Relaxed structures: NbP

In NbP, one Nb atom in 18 was replaced by Ti, Hf or W. All runs used one cell of 36 atoms, in which the atoms and the lattice relaxed.

Ti substituting for Nb in NbP (I41md), 1 in 18, relaxed in r2SCAN (VASP):
{"group": "Imm2", "cell": {"a": 9.991, "b": 10.011, "c": 11.45}, "sites": [["Nb", "2b", 0, 0.5, 0.4162], ["Nb", "4c", 0.167, 0.5, 0.6663], ["Nb", "4c", 0.1671, 0, 0.9163], ["Nb", "4d", 0, 0.1668, 0.4161], ["Nb", "4d", 0, 0.3337, 0.1667], ["Nb", "8e", 0.1665, 0.3327, 0.9164], ["Nb", "8e", 0.1668, 0.1668, 0.6666], ["P", "2a", 0, 0, 0.7495], ["P", "2b", 0, 0.5, 0.9994], ["P", "4c", 0.1665, 0, 0.499], ["P", "4c", 0.1672, 0.5, 0.2495], ["P", "4d", 0, 0.166, 0.0019], ["P", "4d", 0, 0.3332, 0.7493], ["P", "8e", 0.1665, 0.1656, 0.2489], ["P", "8e", 0.1669, 0.3337, 0.4993], ["Ti", "2a", 0, 0, 0.1676]]}

Ti substituting for Nb in NbP (I41md), 1 in 18, relaxed in PBEsol (VASP):
{"group": "Imm2", "cell": {"a": 9.931, "b": 9.95, "c": 11.303}, "sites": [["Nb", "2b", 0, 0.5, 0.4165], ["Nb", "4c", 0.1669, 0.5, 0.6667], ["Nb", "4c", 0.1669, 0, 0.9165], ["Nb", "4d", 0, 0.1668, 0.4164], ["Nb", "4d", 0, 0.3337, 0.167], ["Nb", "8e", 0.1664, 0.3328, 0.9166], ["Nb", "8e", 0.1669, 0.1669, 0.6669], ["P", "2a", 0, 0, 0.7491], ["P", "2b", 0, 0.5, 0.9991], ["P", "4c", 0.1665, 0, 0.4987], ["P", "4c", 0.1671, 0.5, 0.2493], ["P", "4d", 0, 0.1657, 0.0019], ["P", "4d", 0, 0.3331, 0.7491], ["P", "8e", 0.1661, 0.1652, 0.2484], ["P", "8e", 0.1669, 0.3337, 0.499], ["Ti", "2a", 0, 0, 0.1678]]}

Hf substituting for Nb in NbP (I41md), 1 in 18, relaxed in r2SCAN (VASP):
{"group": "Imm2", "cell": {"a": 10.011, "b": 10.039, "c": 11.493}, "sites": [["Hf", "2a", 0, 0, 0.1674], ["Nb", "2b", 0, 0.5, 0.4163], ["Nb", "4c", 0.1672, 0.5, 0.6667], ["Nb", "4c", 0.1674, 0, 0.9159], ["Nb", "4d", 0, 0.1676, 0.417], ["Nb", "4d", 0, 0.3347, 0.1664], ["Nb", "8e", 0.1659, 0.1661, 0.6664], ["Nb", "8e", 0.1664, 0.3334, 0.9163], ["P", "2a", 0, 0, 0.7499], ["P", "2b", 0, 0.5, 0.9992], ["P", "4c", 0.1659, 0, 0.4989], ["P", "4c", 0.1674, 0.5, 0.2494], ["P", "4d", 0, 0.1691, 0.9986], ["P", "4d", 0, 0.3332, 0.7491], ["P", "8e", 0.167, 0.334, 0.4997], ["P", "8e", 0.169, 0.1699, 0.2503]]}

Hf substituting for Nb in NbP (I41md), 1 in 18, relaxed in PBEsol (VASP):
{"group": "Imm2", "cell": {"a": 9.95, "b": 9.983, "c": 11.343}, "sites": [["Hf", "2a", 0, 0, 0.1678], ["Nb", "2b", 0, 0.5, 0.4165], ["Nb", "4c", 0.1671, 0, 0.916], ["Nb", "4c", 0.1672, 0.5, 0.6672], ["Nb", "4d", 0, 0.168, 0.4173], ["Nb", "4d", 0, 0.3345, 0.1666], ["Nb", "8e", 0.1658, 0.1661, 0.6666], ["Nb", "8e", 0.1664, 0.3333, 0.9166], ["P", "2a", 0, 0, 0.7493], ["P", "2b", 0, 0.5, 0.9988], ["P", "4c", 0.1658, 0, 0.4984], ["P", "4c", 0.1673, 0.5, 0.249], ["P", "4d", 0, 0.1688, 0.9982], ["P", "4d", 0, 0.3333, 0.7488], ["P", "8e", 0.1672, 0.3341, 0.4996], ["P", "8e", 0.1688, 0.17, 0.2502]]}

W substituting for Nb in NbP (I41md), 1 in 18, relaxed in r2SCAN (VASP):
{"group": "Imm2", "cell": {"a": 9.98, "b": 9.984, "c": 11.446}, "sites": [["Nb", "2b", 0, 0.5, 0.4171], ["Nb", "4c", 0.1656, 0, 0.9175], ["Nb", "4c", 0.1675, 0.5, 0.6666], ["Nb", "4d", 0, 0.1663, 0.4164], ["Nb", "4d", 0, 0.3336, 0.1673], ["Nb", "8e", 0.1666, 0.3331, 0.9166], ["Nb", "8e", 0.1673, 0.1673, 0.6669], ["P", "2a", 0, 0, 0.5841], ["P", "2b", 0, 0.5, 0.8332], ["P", "4c", 0.1647, 0, 0.3327], ["P", "4c", 0.1663, 0.5, 0.0835], ["P", "4d", 0, 0.1673, 0.833], ["P", "4d", 0, 0.3336, 0.5837], ["P", "8e", 0.164, 0.1647, 0.0847], ["P", "8e", 0.1672, 0.3338, 0.3343], ["W", "2a", 0, 0, 0.1672]]}

W substituting for Nb in NbP (I41md), 1 in 18, relaxed in PBEsol (VASP):
{"group": "Imm2", "cell": {"a": 9.925, "b": 9.932, "c": 11.292}, "sites": [["Nb", "2b", 0, 0.5, 0.417], ["Nb", "4c", 0.1654, 0, 0.9174], ["Nb", "4c", 0.1674, 0.5, 0.6662], ["Nb", "4d", 0, 0.1664, 0.4161], ["Nb", "4d", 0, 0.3336, 0.1671], ["Nb", "8e", 0.1666, 0.3331, 0.9164], ["Nb", "8e", 0.1674, 0.1672, 0.6665], ["P", "2a", 0, 0, 0.5844], ["P", "2b", 0, 0.5, 0.8336], ["P", "4c", 0.1651, 0, 0.3331], ["P", "4c", 0.1663, 0.5, 0.0838], ["P", "4d", 0, 0.1673, 0.8332], ["P", "4d", 0, 0.3335, 0.5839], ["P", "8e", 0.1643, 0.1651, 0.0848], ["P", "8e", 0.1672, 0.3339, 0.3346], ["W", "2a", 0, 0, 0.1669]]}
